Relaxed structures: Nb8Pd

The outermost plane of Nb on both faces of a (001) film of Nb8Pd was replaced by V, Zr or Ta. The film has 18 atoms in its cell. They relaxed, at the in-plane lattice that an earlier step gave it.

A (001) film of Nb8Pd, about 14 Å thick ({110} on the underlying cubic axes), relaxed in PBEsol (GPAW):
18
Lattice="4.5845 0 0 -2.2922 4.9054 0 0 0 24.4406" pbc="T T F"
Nb 0 0 6.592
Nb 2.292 1.64 6.593
Nb 0 3.266 6.593
Pd 2.292 0 8.818
Nb 0 1.607 8.767
Nb 2.292 3.299 8.767
Nb 0 0 11.046
Nb 2.292 1.642 11.085
Nb 0 3.263 11.085
Nb 2.292 0 13.394
Nb 0 1.642 13.356
Nb 2.292 3.263 13.356
Pd 0 0 15.622
Nb 2.292 1.607 15.673
Nb 0 3.299 15.673
Nb 2.292 0 17.849
Nb 0 1.64 17.848
Nb 2.292 3.266 17.848

A (001) film of Nb8Pd, about 14 Å thick ({110} on the underlying cubic axes), relaxed in LDA (our DFT code):
18
Lattice="4.5845 0 0 -2.2922 4.9054 0 0 0 24.4406" pbc="T T F"
Nb 0 0 6.675
Nb 2.292 1.637 6.672
Nb 0 3.268 6.672
Nb 0 1.604 8.813
Nb 2.292 3.301 8.813
Pd 2.292 0 8.871
Nb 0 0 11.065
Nb 2.292 1.642 11.104
Nb 0 3.263 11.104
Nb 0 1.642 13.337
Nb 2.292 3.263 13.337
Nb 2.292 0 13.375
Pd 0 0 15.57
Nb 2.292 1.604 15.628
Nb 0 3.301 15.628
Nb 2.292 0 17.765
Nb 0 1.637 17.768
Nb 2.292 3.268 17.768

A (001) film of Nb8Pd, about 14 Å thick ({110} on the underlying cubic axes), relaxed in r2SCAN (our DFT code):
18
Lattice="4.5845 0 0 -2.2922 4.9054 0 0 0 24.4406" pbc="T T F"
Nb 0 0 6.467
Nb 2.292 1.642 6.472
Nb 0 3.264 6.472
Pd 2.292 0 8.74
Nb 0 1.609 8.694
Nb 2.292 3.296 8.694
Nb 0 0 11.012
Nb 2.292 1.64 11.055
Nb 0 3.266 11.055
Nb 2.292 0 13.428
Nb 0 1.64 13.386
Nb 2.292 3.266 13.386
Pd 0 0 15.7
Nb 2.292 1.609 15.747
Nb 0 3.296 15.747
Nb 2.292 0 17.973
Nb 0 1.642 17.969
Nb 2.292 3.264 17.969

A (001) film of Nb8Pd, about 14 Å thick ({110} on the underlying cubic axes), with Zr for the outermost Nb, relaxed in PBEsol (GPAW):
18
Lattice="4.5845 0 0 -2.2922 4.9054 0 0 0 24.2787" pbc="T T F"
Zr 0 0 6.338
Zr 2.292 1.615 6.4
Zr 0 3.29 6.4
Pd 2.292 0 8.71
Nb 0 1.608 8.719
Nb 2.292 3.297 8.719
Nb 0 0 10.949
Nb 2.292 1.639 10.987
Nb 0 3.266 10.987
Nb 2.292 0 13.33
Nb 0 1.639 13.292
Nb 2.292 3.266 13.292
Pd 0 0 15.568
Nb 2.292 1.608 15.559
Nb 0 3.297 15.559
Zr 2.292 0 17.941
Zr 0 1.615 17.879
Zr 2.292 3.29 17.879

A (001) film of Nb8Pd, about 14 Å thick ({110} on the underlying cubic axes), with Zr for the outermost Nb, relaxed in LDA (our DFT code):
18
Lattice="4.5845 0 0 -2.2922 4.9054 0 0 0 24.2787" pbc="T T F"
Zr 0 0 6.435
Zr 2.292 1.613 6.485
Zr 0 3.292 6.485
Pd 2.292 0 8.766
Nb 0 1.6 8.765
Nb 2.292 3.305 8.765
Nb 0 0 10.971
Nb 2.292 1.64 11.005
Nb 0 3.265 11.005
Nb 2.292 0 13.307
Nb 0 1.64 13.274
Nb 2.292 3.265 13.274
Pd 0 0 15.513
Nb 2.292 1.6 15.514
Nb 0 3.305 15.514
Zr 2.292 0 17.844
Zr 0 1.613 17.793
Zr 2.292 3.292 17.793

A (001) film of Nb8Pd, about 14 Å thick ({110} on the underlying cubic axes), with Zr for the outermost Nb, relaxed in r2SCAN (our DFT code):
18
Lattice="4.5845 0 0 -2.2922 4.9054 0 0 0 24.2787" pbc="T T F"
Zr 0 0 6.157
Zr 2.292 1.618 6.278
Zr 0 3.288 6.278
Pd 2.292 0 8.625
Nb 0 1.615 8.651
Nb 2.292 3.29 8.651
Nb 0 0 10.915
Nb 2.292 1.636 10.958
Nb 0 3.269 10.958
Nb 0 1.636 13.321
Nb 2.292 3.269 13.321
Nb 2.292 0 13.364
Nb 2.292 1.615 15.628
Nb 0 3.29 15.628
Pd 0 0 15.654
Zr 0 1.618 18.001
Zr 2.292 3.288 18.001
Zr 2.292 0 18.122

A (001) film of Nb8Pd, about 14 Å thick ({110} on the underlying cubic axes), with Ta for the outermost Nb, relaxed in PBEsol (GPAW):
18
Lattice="4.5845 0 0 -2.2922 4.9054 0 0 0 24.2787" pbc="T T F"
Ta 0 0 6.474
Ta 2.292 1.626 6.522
Ta 0 3.279 6.522
Pd 2.292 0 8.735
Nb 0 1.602 8.68
Nb 2.292 3.304 8.68
Nb 0 0 10.964
Nb 2.292 1.642 11.005
Nb 0 3.263 11.005
Nb 2.292 0 13.315
Nb 0 1.642 13.274
Nb 2.292 3.263 13.274
Pd 0 0 15.544
Nb 2.292 1.602 15.599
Nb 0 3.304 15.599
Ta 2.292 0 17.805
Ta 0 1.626 17.757
Ta 2.292 3.279 17.757

A (001) film of Nb8Pd, about 14 Å thick ({110} on the underlying cubic axes), with Ta for the outermost Nb, relaxed in LDA (our DFT code):
18
Lattice="4.5845 0 0 -2.2922 4.9054 0 0 0 24.2787" pbc="T T F"
Ta 0 0 6.56
Ta 2.292 1.622 6.609
Ta 0 3.283 6.609
Nb 0 1.597 8.723
Nb 2.292 3.308 8.723
Pd 2.292 0 8.79
Nb 0 0 10.984
Nb 2.292 1.643 11.025
Nb 0 3.262 11.025
Nb 2.292 0 13.295
Nb 0 1.643 13.254
Nb 2.292 3.262 13.254
Pd 0 0 15.489
Nb 2.292 1.597 15.556
Nb 0 3.308 15.556
Ta 2.292 0 17.719
Ta 0 1.622 17.669
Ta 2.292 3.283 17.669

A (001) film of Nb8Pd, about 14 Å thick ({110} on the underlying cubic axes), with Ta for the outermost Nb, relaxed in r2SCAN (our DFT code):
18
Lattice="4.5845 0 0 -2.2922 4.9054 0 0 0 24.2787" pbc="T T F"
Ta 0 0 6.361
Ta 2.292 1.63 6.412
Ta 0 3.276 6.412
Pd 2.292 0 8.648
Nb 0 1.605 8.606
Nb 2.292 3.3 8.606
Nb 0 0 10.928
Nb 2.292 1.64 10.973
Nb 0 3.266 10.973
Nb 0 1.64 13.306
Nb 2.292 3.266 13.306
Nb 2.292 0 13.351
Pd 0 0 15.63
Nb 2.292 1.605 15.672
Nb 0 3.3 15.672
Ta 2.292 0 17.918
Ta 0 1.63 17.867
Ta 2.292 3.276 17.867
